Relaxed structures: CdHgSeTe

One point defect at a time was put into CdHgSeTe: Se vacancy; Hg-on-Cd antisite. The perfect cell has 36 atoms. Its lattice was held, and the atoms relaxed.

CdHgSeTe (P3m1), relaxed in LDA (VASP):
{"group": "P3m1", "cell": {"a": 4.419, "c": 7.232}, "sites": [["Cd", "1b", "1/3", "2/3", 0.5149], ["Hg", "1c", "2/3", "1/3", 0.9868], ["Se", "1b", "1/3", "2/3", 0.8756], ["Te", "1c", "2/3", "1/3", 0.3728]]}

A neutral Se vacancy in CdHgSeTe (P3m1), 36-atom cell, relaxed in LDA (VASP):
35
Lattice="0 7.6537 7.2325 -6.6283 3.8268 -7.2325 -6.6283 -3.8268 7.2325" pbc="T T T"
Te -8.833 2.554 -4.594
Te -4.437 2.567 -4.431
Te -6.623 6.354 -4.431
Cd -4.757 4.907 -2.896
Se -6.73 1.332 -0.961
Se -8.84 4.986 -0.961
Se -11.125 1.23 -0.884
Se -2.393 1.405 -0.841
Se -6.608 8.706 -0.841
Hg -4.742 3.201 -0.466
Hg -6.227 5.773 -0.466
Hg -8.963 2.479 0.095
Te -4.482 2.59 2.395
Te -6.626 6.304 2.395
Te -6.61 -1.228 2.721
Te -10.997 6.37 2.721
Te -2.183 6.393 2.72
Te -9.127 2.384 2.935
Cd -2.337 1.305 3.635
Cd -4.497 5.057 3.623
Cd -6.666 8.804 3.635
Cd -6.653 1.394 3.656
Cd -8.748 5.021 3.656
Se -4.378 5.126 6.239
Se -6.46 1.238 6.301
Se -8.786 5.267 6.301
Hg -2.144 6.415 7.073
Hg -6.727 -1.385 7.202
Hg -4.259 2.603 7.166
Hg -11.191 6.347 7.202
Hg -6.503 6.491 7.166
Hg -8.117 2.967 7.294
Cd -6.595 1.296 11.028
Cd -8.803 5.121 11.028
Cd -4.402 5.112 10.951

A neutral Hg-on-Cd antisite in CdHgSeTe (P3m1), 36-atom cell, relaxed in LDA (VASP):
{"group": "R3m", "cell": {"a": 13.257, "c": 21.697}, "sites": [["Cd", "3a", 0, 0, 0.283], ["Cd", "3a", 0, 0, 0.6163], ["Cd", "18c", 0.0004, 0.3337, 0.283], ["Hg", "3a", 0, 0, 0.9474], ["Hg", "9b", 0.1107, 0.2214, 0.1068], ["Hg", "9b", 0.1109, 0.5555, 0.4398], ["Hg", "9b", 0.1111, 0.5555, 0.1067], ["Se", "3a", 0, 0, 0.0691], ["Se", "3a", 0, 0, 0.4031], ["Se", "3a", 0, 0, 0.7365], ["Se", "18c", 0, 0.3336, 0.7364], ["Te", "9b", 0.1093, 0.5547, 0.5684], ["Te", "9b", 0.1111, 0.2221, 0.5688], ["Te", "9b", 0.1111, 0.2221, 0.2355]]}
